Relaxed structures: GeSiO4

In GeSiO4, one O atom in 32 (next to 2 Ge and 1 Si) was replaced by P, S or As. All runs used one cell of 48 atoms, in which the atoms and the lattice relaxed.

GeSiO4 (Cmmm), relaxed in HSE06:
{"group": "Cmmm", "cell": {"a": 6.038, "b": 6.107, "c": 2.763}, "sites": [["Ge", "2c", 0, 0.5, 0.5], ["O", "4g", 0.2027, 0.5, 0], ["O", "4j", 0, 0.186, 0.5], ["Si", "2a", 0, 0, 0]]}

GeSiO4 (Cmmm), relaxed in r2SCAN+rVV10:
{"group": "Cmmm", "cell": {"a": 6.031, "b": 6.094, "c": 2.769}, "sites": [["Ge", "2c", 0, 0.5, 0.5], ["O", "4g", 0.2033, 0.5, 0], ["O", "4j", 0, 0.1865, 0.5], ["Si", "2a", 0, 0, 0]]}

P substituting for O (next to 2 Ge and 1 Si) in GeSiO4 (Cmmm), 1 in 32, spin-polarized, relaxed in HSE06:
48
Lattice="4.382 5.5613 4.3623 -4.382 5.5613 -4.3623 -4.3749 -5.5613 4.3541" pbc="T T T"
O -5.713 2.781 -1.309
P -1.448 5.559 -1.065
O -3.551 1.391 -0.842
O -3.683 4.16 -0.834
Si -4.388 2.799 -0.037
O -5.171 1.402 0.721
O -0.807 1.394 0.796
O -5.204 4.179 0.828
O -0.807 9.725 0.796
O -0.725 4.121 0.891
O -0.725 6.998 0.891
O -7.512 -0.002 1.143
O -3.089 -0.002 1.284
O -3.069 2.782 1.272
O -3.042 5.559 1.268
Ge -6.62 -1.442 1.965
Ge -6.62 1.438 1.965
Ge -2.186 -1.399 2.149
Ge -2.186 1.396 2.149
Ge -2.187 4.162 2.17
Ge -2.187 6.956 2.17
O -1.352 -0.002 3.046
O -1.301 5.559 3.037
O -5.661 -2.809 3.056
O -5.661 2.806 3.056
O -1.331 2.777 3.054
O 3.095 5.559 3.094
O -3.574 -4.16 3.518
O 0.699 1.398 3.528
O -3.574 4.157 3.518
O 0.831 4.167 3.521
O -3.509 -1.407 3.583
O -3.509 1.403 3.583
Si -4.397 -2.786 4.321
Si -0.053 -0.002 4.334
Si -4.397 2.782 4.321
Si -0.006 2.759 4.325
Si 0.027 5.559 4.298
Si -4.13 -0.002 4.527
O -0.789 4.155 5.083
O -0.822 1.379 5.19
O -3.053 -2.74 5.627
O -3.053 2.736 5.627
O 1.313 2.776 5.634
O -2.975 -0.002 5.728
Ge -2.118 -1.404 6.593
Ge -2.118 1.401 6.593
Si -0.007 -0.002 8.681

P substituting for O (next to 2 Ge and 1 Si) in GeSiO4 (Cmmm), 1 in 32, spin-polarized, relaxed in PBEsol:
48
Lattice="4.3979 5.5962 4.3688 -4.3979 5.5962 -4.3688 -4.4047 -5.5962 4.3746" pbc="T T T"
O -5.745 2.801 -1.292
P -1.532 5.594 -0.984
O -3.571 1.404 -0.845
O -3.714 4.192 -0.831
Si -4.407 2.82 -0.028
O -5.182 1.406 0.735
O -0.806 1.401 0.802
O -5.232 4.205 0.845
O -0.806 9.788 0.802
O -0.724 4.138 0.902
O -0.724 7.05 0.902
O -7.542 -0.002 1.142
O -3.1 -0.002 1.278
O -3.085 2.8 1.273
O -3.06 5.594 1.275
Ge -6.63 -1.441 1.976
Ge -6.63 1.437 1.976
Ge -2.199 -1.408 2.153
Ge -2.199 1.404 2.153
Ge -2.2 4.187 2.185
Ge -2.2 7.001 2.185
O -5.695 -2.823 3.077
O -1.374 -0.002 3.065
O -5.695 2.819 3.077
O -1.347 2.792 3.077
O -1.309 5.594 3.054
O 3.1 5.594 3.104
O -3.604 -4.186 3.527
O 0.684 1.401 3.538
O -3.604 4.183 3.527
O 0.827 4.189 3.524
O -3.547 -1.412 3.588
O -3.547 1.408 3.588
Si -4.425 -2.806 4.343
Si -0.072 -0.002 4.349
Si -4.425 2.803 4.343
Si -0.009 2.773 4.341
Si 0.031 5.594 4.306
Si -4.157 -0.002 4.526
O -0.784 4.186 5.104
O -0.834 1.388 5.214
O -3.071 -2.766 5.639
O -3.071 2.763 5.639
O 1.313 2.792 5.642
O -3.001 -0.002 5.742
Ge -2.143 -1.416 6.615
Ge -2.143 1.413 6.615
Si -0.02 -0.002 8.704

P substituting for O (next to 2 Ge and 1 Si) in GeSiO4 (Cmmm), 1 in 32, spin-polarized, relaxed in r2SCAN:
48
Lattice="4.388 5.5793 4.3661 -4.388 5.5793 -4.3661 -4.3754 -5.5793 4.3524" pbc="T T T"
O -5.716 2.789 -1.313
P -1.422 5.577 -1.085
O -3.554 1.393 -0.846
O -3.684 4.169 -0.843
Si -4.393 2.803 -0.04
O -5.18 1.407 0.719
O -0.808 1.399 0.798
O -5.206 4.192 0.823
O -0.808 9.756 0.798
O -0.725 4.134 0.892
O -0.725 7.021 0.892
O -7.523 -0.002 1.143
O -3.093 -0.002 1.282
O -3.073 2.79 1.267
O -3.047 5.577 1.26
Ge -6.637 -1.447 1.977
Ge -6.637 1.444 1.977
Ge -2.186 -1.404 2.148
Ge -2.186 1.4 2.148
Ge -2.188 4.176 2.167
Ge -2.188 6.979 2.167
O -1.346 -0.002 3.047
O -1.301 5.577 3.036
O -5.663 -2.819 3.056
O -5.663 2.815 3.056
O -1.328 2.787 3.053
O 3.102 5.577 3.097
O -3.574 -4.175 3.515
O 0.704 1.406 3.523
O -3.574 4.171 3.515
O 0.834 4.182 3.52
O -3.502 -1.415 3.583
O -3.502 1.411 3.583
Si -4.396 -2.796 4.32
Si -0.049 -0.002 4.334
Si -4.396 2.792 4.32
Si -0.005 2.772 4.326
Si 0.024 5.577 4.301
Si -4.126 -0.002 4.526
O -0.792 4.169 5.085
O -0.818 1.384 5.189
O -3.054 -2.75 5.625
O -3.054 2.746 5.625
O 1.315 2.785 5.634
O -2.972 -0.002 5.726
Ge -2.114 -1.409 6.593
Ge -2.114 1.405 6.593
Si -0.002 -0.002 8.684

P substituting for O (next to 2 Ge and 1 Si) in GeSiO4 (Cmmm), 1 in 32, spin-polarized, relaxed in r2SCAN+rVV10:
48
Lattice="4.3784 5.5788 4.354 -4.3784 5.5788 -4.354 -4.3613 -5.5788 4.3358" pbc="T T T"
O -5.7 2.788 -1.31
P -1.405 5.577 -1.091
O -3.545 1.392 -0.847
O -3.672 4.166 -0.849
Si -4.383 2.8 -0.042
O -5.17 1.407 0.717
O -0.807 1.399 0.797
O -5.191 4.191 0.818
O -0.807 9.755 0.797
O -0.723 4.135 0.892
O -0.723 7.018 0.892
O -7.505 -0.002 1.139
O -3.04 5.577 1.248
O -3.085 -0.002 1.275
O -3.065 2.79 1.258
Ge -6.628 -1.448 1.976
Ge -6.628 1.445 1.976
Ge -2.179 -1.404 2.14
Ge -2.179 1.4 2.14
Ge -2.182 4.176 2.158
Ge -2.182 6.978 2.158
O -5.647 -2.818 3.045
O -1.338 -0.002 3.038
O -5.647 2.814 3.045
O -1.322 2.787 3.044
O -1.298 5.577 3.026
O 3.096 5.577 3.091
O -3.561 -4.175 3.499
O 0.707 1.409 3.505
O -3.561 4.171 3.499
O 0.834 4.183 3.507
O -3.486 -1.416 3.569
O -3.486 1.412 3.569
Si -4.38 -2.795 4.305
Si -0.043 -0.002 4.319
Si -4.38 2.791 4.305
Si -0.005 2.775 4.312
Si 0.022 5.577 4.29
Si -4.111 -0.002 4.511
O -0.792 4.168 5.071
O -0.812 1.384 5.172
O -3.044 -2.748 5.602
O -3.044 2.744 5.602
O 1.314 2.785 5.613
O -2.957 -0.002 5.705
Ge -2.104 -1.409 6.571
Ge -2.104 1.405 6.571
Si 0.002 -0.002 8.655

S substituting for O (next to 2 Ge and 1 Si) in GeSiO4 (Cmmm), 1 in 32, relaxed in HSE06:
48
Lattice="4.3803 5.5537 4.3413 -4.3803 5.5537 -4.3413 -4.3685 -5.5537 4.3285" pbc="T T T"
O -5.723 2.773 -1.292
O -1.308 2.775 -1.28
O -1.308 8.337 -1.28
S -1.469 5.556 -1.044
O -3.686 4.135 -0.851
O -3.565 1.388 -0.827
Si -4.399 2.789 -0.031
Si -0.015 2.784 -0.01
Si -0.015 8.328 -0.01
O -5.183 1.404 0.751
O -0.807 1.4 0.81
O -5.194 4.173 0.826
O -0.807 9.712 0.81
O -0.717 4.138 0.898
O -0.717 6.974 0.898
O -7.492 0.002 1.186
O -3.084 0.002 1.283
O -3.068 2.783 1.268
O -3.076 5.556 1.288
Ge -6.625 -1.443 2.009
Ge -6.625 1.448 2.009
Ge -2.19 -1.393 2.152
Ge -2.19 1.398 2.152
Ge -2.194 4.166 2.161
Ge 2.247 4.159 2.233
Ge -2.194 6.947 2.161
Ge 2.247 6.953 2.233
O -1.345 0.002 3.042
O -1.343 2.786 3.05
O -1.319 5.556 3.042
O 3.086 5.556 3.095
O -3.58 -4.15 3.515
O 0.694 1.423 3.49
O -3.58 4.155 3.515
O 0.815 4.17 3.514
O -3.509 -1.395 3.568
O -3.509 1.4 3.568
Si -0.031 0.002 4.315
Si -0.019 2.769 4.31
Si 0.011 5.556 4.306
Si 4.367 5.556 4.329
Si -4.139 0.002 4.493
O -0.802 4.154 5.092
O -0.814 1.385 5.167
O -3.049 -2.731 5.601
O -3.049 2.736 5.601
O 1.312 2.776 5.609
O -2.969 0.002 5.692

S substituting for O (next to 2 Ge and 1 Si) in GeSiO4 (Cmmm), 1 in 32, relaxed in PBEsol:
48
Lattice="4.4008 5.5891 4.3486 -4.4008 5.5891 -4.3486 -4.3956 -5.5891 4.3426" pbc="T T T"
O -5.757 2.788 -1.282
O -1.314 2.796 -1.277
O -1.314 8.387 -1.277
S -1.524 5.592 -0.987
O -3.716 4.162 -0.856
O -3.588 1.399 -0.832
Si -4.421 2.808 -0.027
Si -0.013 2.801 -0.01
Si -0.013 8.382 -0.01
O -5.199 1.409 0.764
O -0.805 1.409 0.815
O -5.22 4.198 0.835
O -0.805 9.774 0.815
O -0.714 4.163 0.904
O -0.714 7.02 0.904
O -7.528 0.002 1.185
O -3.097 0.002 1.278
O -3.083 2.802 1.264
O -3.106 5.592 1.3
Ge -6.651 -1.446 2.019
Ge -6.651 1.451 2.019
Ge -2.201 -1.403 2.154
Ge -2.201 1.408 2.154
Ge -2.209 4.193 2.17
Ge 2.257 4.183 2.235
Ge -2.209 6.99 2.17
Ge 2.257 7 2.235
O -1.359 0.002 3.057
O -1.356 2.805 3.067
O -1.328 5.592 3.056
O 3.095 5.592 3.107
O -3.608 -4.176 3.522
O 0.685 1.432 3.493
O -3.608 4.181 3.522
O 0.813 4.195 3.517
O -3.539 -1.403 3.569
O -3.539 1.408 3.569
Si -0.038 0.002 4.326
Si -0.02 2.786 4.321
Si 0.013 5.592 4.314
Si 4.388 5.592 4.335
Si -4.159 0.002 4.491
O -0.798 4.185 5.113
O -0.819 1.396 5.184
O -3.064 -2.752 5.608
O -3.064 2.757 5.608
O 1.317 2.792 5.613
O -2.985 0.002 5.7

S substituting for O (next to 2 Ge and 1 Si) in GeSiO4 (Cmmm), 1 in 32, relaxed in r2SCAN:
48
Lattice="4.386 5.57 4.3459 -4.386 5.57 -4.3459 -4.3708 -5.57 4.3297" pbc="T T T"
O -5.727 2.781 -1.294
O -1.309 2.783 -1.279
O -1.309 8.362 -1.279
S -1.455 5.572 -1.057
O -3.688 4.146 -0.855
O -3.568 1.391 -0.831
Si -4.404 2.796 -0.033
Si -0.015 2.792 -0.009
Si -0.015 8.353 -0.009
O -5.189 1.41 0.749
O -0.808 1.404 0.812
O -5.199 4.185 0.825
O -0.808 9.74 0.812
O -0.717 4.149 0.901
O -0.717 6.996 0.901
O -7.501 0.002 1.184
O -3.088 0.002 1.281
O -3.072 2.791 1.265
O -3.081 5.572 1.284
Ge -6.636 -1.447 2.014
Ge -6.636 1.452 2.014
Ge -2.192 -1.397 2.152
Ge -2.192 1.402 2.152
Ge -2.196 4.178 2.162
Ge 2.25 4.171 2.235
Ge -2.196 6.967 2.162
Ge 2.25 6.974 2.235
O -1.342 0.002 3.044
O -1.319 5.572 3.044
O -1.341 2.794 3.052
O 3.091 5.572 3.099
O -3.582 -4.163 3.514
O 0.698 1.429 3.491
O -3.582 4.167 3.514
O 0.818 4.183 3.515
O -3.508 -1.401 3.57
O -3.508 1.405 3.57
Si -0.03 0.002 4.32
Si -0.018 2.779 4.313
Si 0.01 5.572 4.31
Si 4.372 5.572 4.334
Si -4.14 0.002 4.495
O -0.803 4.165 5.095
O -0.813 1.389 5.171
O -3.05 -2.74 5.602
O -3.05 2.745 5.602
O 1.314 2.784 5.611
O -2.969 0.002 5.693

S substituting for O (next to 2 Ge and 1 Si) in GeSiO4 (Cmmm), 1 in 32, relaxed in r2SCAN+rVV10:
48
Lattice="4.3758 5.5691 4.3332 -4.3758 5.5691 -4.3332 -4.3588 -5.5691 4.3152" pbc="T T T"
O -5.713 2.78 -1.288
O -1.306 2.784 -1.272
O -1.306 8.359 -1.272
S -1.451 5.571 -1.053
O -3.678 4.144 -0.859
O -3.559 1.391 -0.832
Si -4.393 2.795 -0.034
Si -0.014 2.791 -0.008
Si -0.014 8.352 -0.008
O -5.177 1.41 0.749
O -0.806 1.404 0.812
O -5.186 4.184 0.823
O -0.806 9.739 0.812
O -0.715 4.148 0.903
O -0.715 6.995 0.903
O -7.482 0.002 1.178
O -3.081 0.002 1.274
O -3.065 2.791 1.257
O -3.075 5.571 1.277
Ge -6.62 -1.448 2.008
Ge -6.62 1.452 2.008
Ge -2.186 -1.397 2.145
Ge -2.186 1.402 2.145
Ge -2.19 4.177 2.154
Ge 2.245 4.17 2.229
Ge -2.19 6.966 2.154
Ge 2.245 6.973 2.229
O -1.337 0.002 3.037
O -1.338 2.794 3.045
O -1.315 5.571 3.037
O 3.084 5.571 3.093
O -3.571 -4.162 3.499
O 0.697 1.429 3.475
O -3.571 4.167 3.499
O 0.817 4.183 3.501
O -3.497 -1.4 3.555
O -3.497 1.405 3.555
Si -0.029 0.002 4.305
Si -0.017 2.779 4.3
Si 0.01 5.571 4.297
Si 4.362 5.571 4.321
Si -4.128 0.002 4.48
O -0.802 4.164 5.082
O -0.81 1.39 5.157
O -3.041 -2.739 5.58
O -3.041 2.744 5.58
O 1.311 2.783 5.59
O -2.959 0.002 5.674

As substituting for O (next to 2 Ge and 1 Si) in GeSiO4 (Cmmm), 1 in 32, spin-polarized, relaxed in HSE06:
48
Lattice="4.3865 5.5518 4.3947 -4.3865 5.5518 -4.3947 -4.4145 -5.5518 4.4213" pbc="T T T"
O -3.296 5.556 -3.122
Ge -2.522 4.129 -2.172
Ge -2.522 6.984 -2.172
O -5.692 2.769 -1.34
O -1.296 2.751 -1.281
O -1.296 8.361 -1.281
O -3.521 1.382 -0.853
O -3.688 4.152 -0.749
Si -4.423 2.732 0.011
Si 0.191 5.556 0.251
O -5.179 1.367 0.661
O -0.837 1.415 0.801
O -0.771 4.168 0.843
O -0.771 6.945 0.843
O -0.837 9.697 0.801
O -5.245 4.15 0.858
O -3.102 2.775 1.326
O 1.289 2.815 1.33
O -3.115 5.556 1.308
O 1.289 8.298 1.33
O -3.055 0.005 1.353
Ge -2.186 -1.391 2.212
Ge -2.186 1.401 2.212
Ge -2.235 4.161 2.207
Ge -2.235 6.952 2.207
As -5.361 0.005 2.793
O -1.32 5.556 3.003
O -1.321 0.005 3.119
O -1.305 2.792 3.055
O 0.866 4.179 3.542
O -3.598 -4.159 3.606
O 0.699 1.409 3.646
O -3.598 4.169 3.606
O -3.474 -1.45 3.698
O -3.474 1.459 3.698
Si -0.011 5.556 4.282
Si -4.441 -2.775 4.383
Si -4.441 2.784 4.383
Si -0.037 2.829 4.405
Si 4.346 5.556 4.37
Si -0.105 0.005 4.474
O -0.793 4.194 5.055
O -0.858 1.41 5.253
O 1.285 2.786 5.72
O -3.006 0.005 5.815
Ge -2.14 -1.404 6.678
Ge -2.14 1.413 6.678
O -1.285 0.005 7.511

As substituting for O (next to 2 Ge and 1 Si) in GeSiO4 (Cmmm), 1 in 32, spin-polarized, relaxed in PBEsol:
48
Lattice="4.3951 5.5878 4.4118 -4.3951 5.5878 -4.4118 -4.4298 -5.5878 4.4452" pbc="T T T"
O -3.312 5.592 -3.132
Ge -2.513 4.165 -2.172
Ge -2.513 7.02 -2.172
O -5.698 2.784 -1.344
O -1.292 2.775 -1.289
O -1.292 8.41 -1.289
O -3.528 1.393 -0.849
O -3.694 4.182 -0.738
Si -4.433 2.753 0.017
Si 0.179 5.592 0.257
O -5.202 1.373 0.662
O -0.848 1.425 0.799
O -0.786 4.198 0.838
O -0.786 6.987 0.838
O -0.848 9.76 0.799
O -5.267 4.175 0.863
O -3.121 2.791 1.337
O 1.28 2.828 1.341
O -3.135 5.592 1.323
O 1.28 8.357 1.341
O -3.07 0.005 1.354
Ge -2.189 -1.402 2.223
Ge -2.189 1.411 2.223
Ge -2.25 4.188 2.222
Ge -2.25 6.997 2.222
As -5.317 0.005 2.759
O -1.317 5.592 3.014
O -1.325 0.005 3.134
O -1.302 2.813 3.068
O -3.609 -4.187 3.631
O -3.609 4.196 3.631
O 0.868 4.204 3.562
O -3.481 -1.462 3.725
O 0.701 1.414 3.674
O -3.481 1.472 3.725
Si -0.011 5.592 4.294
Si -4.453 -2.794 4.412
Si -4.453 2.804 4.412
Si -0.038 2.844 4.429
Si 4.351 5.592 4.388
Si -0.109 0.005 4.498
O -0.807 4.224 5.074
O -0.872 1.422 5.274
O 1.274 2.806 5.749
O -3.027 0.005 5.849
Ge -2.152 -1.417 6.71
Ge -2.152 1.426 6.71
O -1.291 0.005 7.544

As substituting for O (next to 2 Ge and 1 Si) in GeSiO4 (Cmmm), 1 in 32, spin-polarized, relaxed in r2SCAN:
48
Lattice="4.387 5.5708 4.403 -4.387 5.5708 -4.403 -4.4059 -5.5708 4.4206" pbc="T T T"
O -3.289 5.575 -3.133
Ge -2.505 4.141 -2.189
Ge -2.505 7.01 -2.189
O -5.685 2.779 -1.348
O -1.292 2.76 -1.285
O -1.292 8.391 -1.285
O -3.52 1.386 -0.854
O -3.68 4.166 -0.759
Si -4.421 2.746 0.004
Si 0.189 5.575 0.26
O -5.187 1.378 0.658
O -0.838 1.418 0.8
O -0.771 4.179 0.85
O -0.771 6.972 0.85
O -0.838 9.732 0.8
O -5.243 4.167 0.851
O -3.06 0.005 1.346
O -3.103 2.784 1.322
O 1.286 2.825 1.333
O -3.111 5.575 1.304
O 1.286 8.326 1.333
Ge -2.184 -1.396 2.21
Ge -2.184 1.406 2.21
Ge -2.23 4.175 2.206
Ge -2.23 6.976 2.206
As -5.359 0.005 2.815
O -1.313 5.575 3.008
O -1.317 0.005 3.115
O -1.298 2.801 3.055
O 0.867 4.194 3.549
O -3.587 -4.174 3.605
O 0.707 1.414 3.644
O -3.587 4.183 3.605
O -3.464 -1.458 3.699
O -3.464 1.467 3.699
Si -0.012 5.575 4.293
Si -4.43 -2.786 4.384
Si -4.43 2.795 4.384
Si -0.034 2.834 4.407
Si 4.348 5.575 4.378
Si -0.096 0.005 4.471
O -0.8 4.202 5.061
O -0.856 1.413 5.254
O 1.284 2.796 5.725
O -3.001 0.005 5.82
Ge -2.132 -1.408 6.683
Ge -2.132 1.417 6.683
O -1.274 0.005 7.517

As substituting for O (next to 2 Ge and 1 Si) in GeSiO4 (Cmmm), 1 in 32, spin-polarized, relaxed in r2SCAN+rVV10:
48
Lattice="4.3718 5.5725 4.396 -4.3718 5.5725 -4.396 -4.3784 -5.5725 4.4015" pbc="T T T"
O -3.268 5.577 -3.135
Ge -2.475 4.14 -2.206
Ge -2.475 7.014 -2.206
O -5.657 2.782 -1.353
O -1.284 2.762 -1.286
O -1.284 8.392 -1.286
O -3.506 1.387 -0.849
O -3.655 4.168 -0.77
Si -4.401 2.752 -0.004
Si 0.188 5.577 0.269
O -5.18 1.387 0.655
O -0.836 1.417 0.796
O -5.219 4.172 0.839
O -0.836 9.737 0.796
O -0.769 4.177 0.853
O -0.769 6.977 0.853
O -3.058 0.005 1.333
O -3.091 2.785 1.313
O 1.276 2.83 1.329
O -3.093 5.577 1.295
O 1.276 8.325 1.329
O 1.397 5.577 1.405
Ge -2.174 -1.397 2.199
Ge -2.174 1.406 2.199
Ge -2.214 4.176 2.196
Ge -2.214 6.978 2.196
As -5.333 0.005 2.823
O -1.285 2.799 3.043
O -1.299 5.577 3.003
O -1.306 0.005 3.098
O 0.866 4.194 3.547
O -3.56 -4.174 3.589
O 0.717 1.413 3.626
O -3.56 4.183 3.589
O -3.437 -1.458 3.684
O -3.437 1.467 3.684
Si -0.011 5.577 4.292
Si -4.4 -2.787 4.367
Si -0.082 0.005 4.448
Si -4.4 2.796 4.367
Si -0.029 2.83 4.392
Si 4.334 5.577 4.37
O -0.809 4.195 5.051
O -0.847 1.41 5.235
O 1.281 2.796 5.709
Ge -2.112 -1.408 6.663
Ge -2.112 1.417 6.663
O -1.254 0.005 7.495
